Relaxed structures: ScAlN2

Films of ScAlN2 with (11-20) faces were cut to different thicknesses. Each has the bulk's composition, and bare surfaces. The in-plane lattice was held at the bulk's, and all atoms relaxed.

The (11-20) surface of ScAlN2 (P-6m2), 3.5 Å film, relaxed in LDA (VASP):
8
Lattice="4.3025 0 0 0 6.0539 0 0 0 14.7476" pbc="T T F"
Sc 2.151 2.969 6.387
N 0 2.973 6.511
N 2.151 0.982 6.608
Al 0 1.148 6.84
Al 0 4.175 7.907
N 2.151 4.009 8.14
N 0 6 8.236
Sc 2.151 5.996 8.361

The (11-20) surface of ScAlN2 (P-6m2), 5.2 Å film, relaxed in LDA (VASP):
12
Lattice="4.3025 0 0 0 6.0539 0 0 0 16.4952" pbc="T T F"
Sc 2.151 3.027 6.419
N 2.151 1.011 6.47
N 0 2.996 6.621
Al 0 1.153 6.733
Al 0 3.971 8.248
N 2.151 3.951 8.248
N 0 6.036 8.248
Sc 2.151 5.994 8.248
Al 0 1.153 9.762
N 0 2.996 9.874
N 2.151 1.011 10.025
Sc 2.151 3.027 10.077

The (11-20) surface of ScAlN2 (P-6m2), 7.0 Å film, relaxed in LDA (VASP):
16
Lattice="4.3025 0 0 0 6.0539 0 0 0 18.2429" pbc="T T F"
Sc 2.151 3.039 6.377
N 2.151 1.033 6.515
N 0 3.001 6.613
Al 0 1.169 6.814
Al 0 4.001 8.211
N 2.151 3.973 8.18
N 0 6.035 8.314
Sc 2.151 6.001 8.255
N 0 3.008 9.929
Al 0 0.974 10.031
Sc 2.151 2.974 9.987
N 2.151 0.946 10.063
Al 0 4.196 11.429
N 0 6.028 11.629
N 2.151 4.06 11.728
Sc 2.151 0.012 11.866
